Relaxed structures: TiPtGe

In TiPtGe, every Ti atom was replaced by Zr or Hf. Each began in the structure of TiPtGe, and the atoms and the lattice relaxed within its symmetry.

ZrPtGe (F-43m), relaxed in LDA (Quantum ESPRESSO):
{"group": "F-43m", "cell": {"a": 6.088}, "sites": [["Ge", "4b", 0, 0, 0.5], ["Pt", "4c", 0.25, 0.25, 0.25], ["Zr", "4a", 0, 0, 0]]}

HfPtGe (F-43m), relaxed in LDA (Quantum ESPRESSO):
{"group": "F-43m", "cell": {"a": 6.068}, "sites": [["Ge", "4b", 0, 0, 0.5], ["Hf", "4a", 0, 0, 0], ["Pt", "4c", 0.25, 0.25, 0.25]]}

HfPtGe (F-43m), held on the lattice of TiPtGe, relaxed in LDA (Quantum ESPRESSO):
{"group": "F-43m", "cell": {"a": 5.871}, "sites": [["Ge", "4b", 0, 0, 0.5], ["Hf", "4a", 0, 0, 0], ["Pt", "4c", 0.25, 0.25, 0.25]]}

HfPtGe (F-43m), held on the lattice of TiPtGe, relaxed in PBE (CP2K):
{"group": "F-43m", "cell": {"a": 5.995}, "sites": [["Ge", "4b", 0, 0, 0.5], ["Hf", "4a", 0, 0, 0], ["Pt", "4c", 0.25, 0.25, 0.25]]}
